Nb5Ni4Si4 (I4/m)

The starting structure is that of Nb5Cu4Si4 (I4/m), with Cu replaced by Ni.

VASP relaxed the atoms and the lattice in PBE, with PBE PAW potentials (Si, Ni_pv, Nb_pv), a 520 eV cutoff, Gaussian smearing of 0.1 eV and 8×8×8 k-points along the computed cell's own vectors. The spins are collinear and spin–orbit coupling is left out, so no moment has an orbital part. An atom's moment is the part within a sphere round it, so the atoms' moments needn't add up to the cell's.

Computing times, on virtual CPUs of a shared server
Method | k-points | Work | Runs | Total CPU time
PBE (VASP) | 8×8×8 | 1 cell of 13 atoms, relaxed | 6 | 11 h
A total includes any relaxation, mostly from another method's geometry, and further runs for band edges, spin states, other properties or references, whose cells and meshes can differ.

The PBE formation energy is against the pure elements, each relaxed by the same method, and has no fitted corrections. In a test on known compounds, such values lay typically 0.05 eV per atom from measured enthalpies, and over 0.18 in one case of ten. It doesn't show whether the crystal is stable against other compounds.

The crystal is tetragonal (I4/m). Its 13-atom cell in POSCAR format:
Nb5Ni4Si4
1.0
0 0 -3.5655
5.0742 -5.0742 -1.7828
-5.0742 -5.0742 1.7828
Si Ni Nb
4 4 5
Direct
0.2401 0.3162 0.7965
0.4436 0.7965 0.6838
0.5564 0.2035 0.3162
0.7599 0.6838 0.2035
0.3939 0.5276 0.3155
0.6061 0.4724 0.6845
0.9215 0.6845 0.5276
0.0785 0.3155 0.4724
0.5 0 0
0.1311 0.6715 0.9337
0.1974 0.9337 0.3285
0.8026 0.0663 0.6715
0.8689 0.3285 0.0663

Spin moments in μB, in the same order of atoms:
PBE: 0.00 0.00 0.00 0.00 0.00 0.00 0.00 0.00 0.00 0.00 0.00 0.00 0.00

Property | Method and value
Net spin moment of the 13-atom cell | PBE gives 0.00 μB
Formation energy | PBE gives −0.658 eV/atom
Volume | PBE gives 14.12 Å³ per atom

In PBE the state given has no atom with a moment of 0.1 μB or more, and no gap or one of under 0.1 eV. Its spins started with sizes of 1.5 μB on Ni. The crystal was first relaxed from a start with parallel spins, and two other patterns of signs were then tried at that geometry. Both ended with much the same moments as the first. An order that wasn't tried may lie lower. The relaxation kept the symmetry of the atoms and their starting spins. Any distortions of under 0.02 Å were then averaged out.